Relaxed structures: Fe6Ga2B

In Fe6Ga2B, a fraction x of the Ga atoms was replaced by In. Every composition used one cell of 9 atoms with 2 of these sites, and the atoms and the lattice relaxed.

Fe6Ga2B (P-62m), spin-polarized, relaxed in LDA:
{"group": "P-62m", "cell": {"a": 6.27, "c": 2.779}, "sites": [["B", "1b", 0, 0, 0.5], ["Fe", "3f", 0, 0.2376, 0], ["Fe", "3g", 0, 0.6283, 0.5], ["Ga", "2c", "1/3", "2/3", 0]]}

Fe6Ga2B (P-62m), spin-polarized, relaxed in HSE06 (doubtful):
{"group": "P-62m", "cell": {"a": 6.524, "c": 2.933}, "sites": [["B", "1b", 0, 0, 0.5], ["Fe", "3f", 0, 0.2399, 0], ["Fe", "3g", 0, 0.6456, 0.5], ["Ga", "2c", "1/3", "2/3", 0]]}

Fe6InGaB (P-6), spin-polarized, relaxed in LDA:
{"group": "P-6", "cell": {"a": 6.452, "c": 2.844}, "sites": [["B", "1b", 0, 0, 0.5], ["Fe", "3j", 0.2311, 0.0018, 0], ["Fe", "3k", 0.3656, 0.3431, 0.5], ["Ga", "1e", "2/3", "1/3", 0], ["In", "1c", "1/3", "2/3", 0]]}

Fe6InGaB (P-6), spin-polarized, relaxed in r2SCAN:
{"group": "P-6", "cell": {"a": 6.633, "c": 2.953}, "sites": [["B", "1b", 0, 0, 0.5], ["Fe", "3j", 0.2329, 0.0021, 0], ["Fe", "3k", 0.357, 0.3365, 0.5], ["Ga", "1e", "2/3", "1/3", 0], ["In", "1c", "1/3", "2/3", 0]]}

Fe6InGaB (P-6), spin-polarized, relaxed in HSE06:
{"group": "P-6", "cell": {"a": 6.802, "c": 2.919}, "sites": [["B", "1b", 0, 0, 0.5], ["Fe", "3j", 0.2351, 0.0029, 0], ["Fe", "3k", 0.3478, 0.331, 0.5], ["Ga", "1e", "2/3", "1/3", 0], ["In", "1c", "1/3", "2/3", 0]]}

Fe6In2B (P-62m), spin-polarized, relaxed in LDA:
{"group": "P-62m", "cell": {"a": 6.662, "c": 2.882}, "sites": [["B", "1b", 0, 0, 0.5], ["Fe", "3f", 0, 0.2236, 0], ["Fe", "3g", 0, 0.6656, 0.5], ["In", "2c", "1/3", "2/3", 0]]}

Fe6In2B (P-62m), spin-polarized, relaxed in r2SCAN:
{"group": "P-62m", "cell": {"a": 6.849, "c": 2.985}, "sites": [["B", "1b", 0, 0, 0.5], ["Fe", "3f", 0, 0.2242, 0], ["Fe", "3g", 0, 0.671, 0.5], ["In", "2c", "1/3", "2/3", 0]]}

Fe6In2B (P-62m), spin-polarized, relaxed in HSE06:
{"group": "P-62m", "cell": {"a": 7.016, "c": 2.949}, "sites": [["B", "1b", 0, 0, 0.5], ["Fe", "3f", 0, 0.226, 0], ["Fe", "3g", 0, 0.6757, 0.5], ["In", "2c", "1/3", "2/3", 0]]}
